TiTaCSe2 (P3m1)

TiTaCSe2 was derived from VTaCSe2 (P3m1) by replacing V by Ti.

How was it computed?
Our DFT code relaxed the cell in r2SCAN+D3(BJ), with our DFT code's soft PAW datasets, plane waves to 500 eV, Gaussian smearing of 0.1 eV. A copy was also relaxed with the hybrid HSE06+D3(BJ) (our DFT code) and rVV10 (our DFT code).

Computing times, on virtual CPUs of a shared AMD EPYC server
Method | k-points | One run
r2SCAN+D3(BJ) (our DFT code) | 13×13×4 | 42 s on 1 CPU
r2SCAN+D3(BJ) (VASP) | 13×13×4 | not given
rVV10 (our DFT code) | 13×13×4 | 28 s on 1 CPU
HSE06+D3(BJ) (our DFT code) | 11×11×3 | 75 s on 2 CPUs
PBEsol+DMFT (w2dynamics) | 18×18×6 | not given
One run is the wall time to compute the 5-atom cell from scratch, at fixed geometry with those k-points, plus any analysis of its bands, orbitals and charges, which differs between methods. DMFT's k-points and times are for primitive cells, which can have fewer atoms, and one run covers its bands and all the iterations of its loop.

The formation energy's elemental references include diamond-cubic C. HSE06+D3(BJ) (our DFT code): In tests on layered crystals, this functional made a layer's own lattice about 1% too small, and put the layers about 3% too close. HSE06+D3(BJ) tends to make a metal's bands too wide and its moments too large, so a GGA is often nearer to measurement. The density of states is a broadened average over interpolated bands, and can be 20% or more from the value at the Fermi level itself.

Where are the atoms?
data_TiTaCSe2
_symmetry_space_group_name_H-M 'P3m1'
_symmetry_Int_Tables_number 156
_cell_length_a 3.287
_cell_length_b 3.287
_cell_length_c 8.935
_cell_angle_alpha 90
_cell_angle_beta 90
_cell_angle_gamma 120
loop_
_atom_site_label
_atom_site_fract_x
_atom_site_fract_y
_atom_site_fract_z
C1 0.6667 0.3333 0.1143
Ti1 0.3333 0.6667 0.2471
Se1 0 0 0.4334
Se2 0.3333 0.6667 0.7876
Ta1 0 0 0.9852

What is known of its stability?
At 0 K, r2SCAN+D3(BJ) finds no imaginary vibration at the zone centre.

What does the calculation predict?
Formation energy (eV/atom): r2SCAN+D3(BJ) gives −1.026, HSE06+D3(BJ) gives −1.034, rVV10 gives −0.833
Volume per atom (Å³): r2SCAN+D3(BJ) gives 16.72, HSE06+D3(BJ) gives 15.72, rVV10 gives 17.36
Bulk modulus (GPa): HSE06+D3(BJ) gives 93, rVV10 gives 68
Density of states at E_F (states/eV per atom): r2SCAN+D3(BJ) gives 0.33, HSE06+D3(BJ) gives 0.27, rVV10 gives 0.41

It has no band gap in r2SCAN+D3(BJ), and the states at the Fermi level are mainly Ta d, Ti d and Se p. It has none in HSE06+D3(BJ) either. BEEF-vdW in the program VASP disagrees on the bulk modulus, giving 38 GPa. Dynamical mean-field theory (PBEsol+DMFT in w2dynamics; U = 3.7 eV and J = 0.57 eV on Ti d; a static U of 3 eV on Se p) describes the paramagnet at 600 K. Such results depend on U and J, and some true Mott insulators stay metals. The paramagnet is a Fermi liquid. It has a mass enhancement of 1.0 and no large unscreened d moment.